Crystal record: Al2CS (I-42d)

Al2CS was derived from Al2CO (I-42d) by replacing O by S.

The geometry is from r2SCAN (VASP, 520 eV cutoff) under symmetry constraints. Single-point runs followed with the hybrid HSE06 (VASP).

Computing times, on virtual CPUs of a shared Intel Xeon server
Method | k-points | One run
r2SCAN (VASP) | 8×8×8 | 3.4 min on 1 CPU
ωB97X (VASP) | 4×4×4 | 12 min on 2 CPUs
HSE06 (VASP) | 4×4×4 | 10 min on 2 CPUs
RPA@r2SCAN (VASP) | n/a | 31 min on 16 CPUs
One run is the wall time to compute the 8-atom cell from scratch, at fixed geometry with those k-points, plus any analysis of its bands, orbitals and charges, which differs between methods. Semilocal runs correct the energies, forces and stresses of HSE06 (VASP) for a coarse k-mesh, and a single run's time leaves them out. The RPA's time for a cell covers about twenty starts of its program, on the primitive cell and several k-meshes, which count as one run.

The formation energy's elemental references include diamond-cubic C and the S8 molecule. A mobility here is the drift mobility that phonons alone allow, with no impurities, defects or alloy disorder; a Hall mobility can be 0.6 to 2 times that. It is from the Boltzmann equation at the r2SCAN geometry, with bands fitted to a separate HSE06 run and spin–orbit coupling added. The phonons and couplings are PBEsol's, as the program for them takes no meta-GGA. The phonons are adjusted to match the speeds of sound and zone-centre vibrations of r2SCAN (VASP), and PBEsol's permittivity is lowered by a rule tuned to measured ones. In tests with r2SCAN the mobility was 0.7 to 1.2 times the highest measured one for the purest crystals (Si, Ge, GaAs and InP). Across 33 crystals this ratio was typically 1.3, as it was with PBEsol, and between 0.8 and 5 in four cases out of five. A change of under about 10% can be numerical. The HSE06 k-mesh is coarse, which can put its gap about 0.05 eV off.

data_Al2CS
_symmetry_space_group_name_H-M 'I-42d'
_symmetry_Int_Tables_number 122
_cell_length_a 5.009
_cell_length_b 5.009
_cell_length_c 9.676
_cell_angle_alpha 90
_cell_angle_beta 90
_cell_angle_gamma 90
loop_
_atom_site_label
_atom_site_fract_x
_atom_site_fract_y
_atom_site_fract_z
C1 0 0 0
S1 0 0 0.5
Al1 0.25 0.3235 0.375

At 0 K, r2SCAN finds no imaginary vibration at the zone centre. The RPA's numerical error is about 5 meV per atom in a crystal with a clear gap and 15 in one without, or at times three times that, so it doesn't resolve smaller differences. In RPA@r2SCAN (VASP), at the r2SCAN geometry, this crystal's formation energy from the elements is −0.848 eV/atom.

Property | r2SCAN | HSE06
Band gap (eV) | 2.07 | 2.53
Formation energy (eV/atom) | −0.759 | n/a
Volume per atom (Å³) | 15.17 | n/a
Electron mobility at 300 K (mean over directions), in cm²/(V s) | 478 | n/a

In r2SCAN the gap is direct; the valence edge is mainly C p and S p; the conduction edge is mainly Al p. ωB97X typically makes a semiconductor's gap 4.2 eV too wide. The hybrid ωB97X in the program VASP disagrees on the band gap, giving 7.31 eV.